Relaxed structures: PbTe

In PbTe, one Te atom in 16 was replaced by Cl or Bi. All runs used one cell of 32 atoms, in which the atoms and the lattice relaxed.

Cl substituting for Te in PbTe (Fm-3m), 1 in 16, relaxed in PBEsol (VASP):
{"group": "Im-3m", "cell": {"a": 12.871}, "sites": [["Cl", "2a", 0, 0, 0], ["Pb", "8c", 0.25, 0.25, 0.25], ["Pb", "12d", 0, 0.25, 0.5], ["Pb", "12e", 0, 0, 0.2525], ["Te", "6b", 0, 0, 0.5], ["Te", "24h", 0, 0.2499, 0.2499]]}

Bi substituting for Te in PbTe (Fm-3m), 1 in 16, spin-polarized, relaxed in PBEsol (VASP):
{"group": "Im-3m", "cell": {"a": 12.874}, "sites": [["Bi", "2a", 0, 0, 0], ["Pb", "8c", 0.25, 0.25, 0.25], ["Pb", "12d", 0, 0.25, 0.5], ["Pb", "12e", 0, 0, 0.2485], ["Te", "6b", 0, 0, 0.5], ["Te", "24h", 0, 0.2503, 0.2503]]}
